Computed properties of TiIr2Cu (I4/mmm)

TiIr2Cu was modelled from TaIr2Cu (I4/mmm) by replacing Ta by Ti.

Our DFT code relaxed the cell in r2SCAN, with our DFT code's soft PAW datasets, plane waves to 500 eV, Gaussian smearing of 0.1 eV. A copy was also relaxed with PBEsol (our DFT code).

Computing times, on virtual CPUs of a shared AMD EPYC server
Method | k-points | One run
r2SCAN (our DFT code) | 13×13×13 | 46 s on 1 CPU
PBEsol (our DFT code) | 13×13×13 | 34 s on 1 CPU
TM (VASP) | 13×13×13 | not given
revTPSS (VASP) | 13×13×13 | not given
HSE06 (our DFT code) | 11×11×11 | 35 s on 8 CPUs
PBEsol+DMFT (w2dynamics) | 16×16×16 | not given
One run is the wall time to compute the 4-atom cell from scratch, at fixed geometry with those k-points, plus any analysis of its bands, orbitals and charges, which differs between methods. DMFT's k-points and times are for primitive cells, which can have fewer atoms, and one run covers its bands and all the iterations of its loop.

The plasma energy is the unscreened one, from the bands' slopes on the Fermi surface, which was sampled on a fine grid of its own, and not on the k-mesh. It is not the plasmon's energy, which is shifted by transitions between bands. Among metals that have been measured, Drude fits to optical data mostly come within 10% of such values for simple and noble metals. They are up to about 40% lower for transition metals and their compounds, and lower still for strongly correlated ones. The mean over directions is a root mean square. Spin-orbit coupling can matter with Ir: in tests on metals with 5d elements, it lowered the plasma energy by 5% typically and 17% at most. The resistivity is only the part that phonons cause in a perfect, ordered crystal, by the Boltzmann equation with harmonic phonons and no thermal expansion. In tests, half of 74 compounds measured 1.1 to 2 times r2SCAN's value, or 1.2 to 2.1 times PBEsol's, in part from their defects. A quarter measured more, carbides often several times as much, and a few about a third less than was computed. Spin-orbit coupling is left out, and can matter with Ir: in tests with Ta, W, Re, Ir and Pt, leaving it out put the resistivity 4 to 36% low. The mean over directions is the inverse of the mean conductivity, and is near a polycrystal's value.

Property | Method and value
Formation energy (eV/atom) | r2SCAN gives −0.513, PBEsol gives −0.453
Volume per atom (Å³) | r2SCAN gives 13.84, PBEsol gives 13.64
Resistivity from phonons at 300 K (mean over directions), in μΩ cm | r2SCAN gives 23.8, PBEsol gives 21.6
Drude plasma energy (mean over directions), in eV | r2SCAN gives 5.59, PBEsol gives 5.65

It has no band gap in r2SCAN. It has none in HSE06 either. Dynamical mean-field theory (PBEsol+DMFT in w2dynamics; U = 3.7 eV and J = 0.57 eV on Ti d) describes the paramagnet at 600 K. Such results depend on U and J. The paramagnet is a Fermi liquid. It has a mass enhancement of 1.0 and no large unscreened d moment.

At 0 K, r2SCAN finds no imaginary vibration in a supercell of 500 atoms.

data_TiIr2Cu
_symmetry_space_group_name_H-M 'I4/mmm'
_symmetry_Int_Tables_number 139
_cell_length_a 3.944
_cell_length_b 3.944
_cell_length_c 7.116
_cell_angle_alpha 90
_cell_angle_beta 90
_cell_angle_gamma 90
loop_
_atom_site_label
_atom_site_fract_x
_atom_site_fract_y
_atom_site_fract_z
Cu1 0 0 0.5
Ti1 0 0 0
Ir1 0 0.5 0.25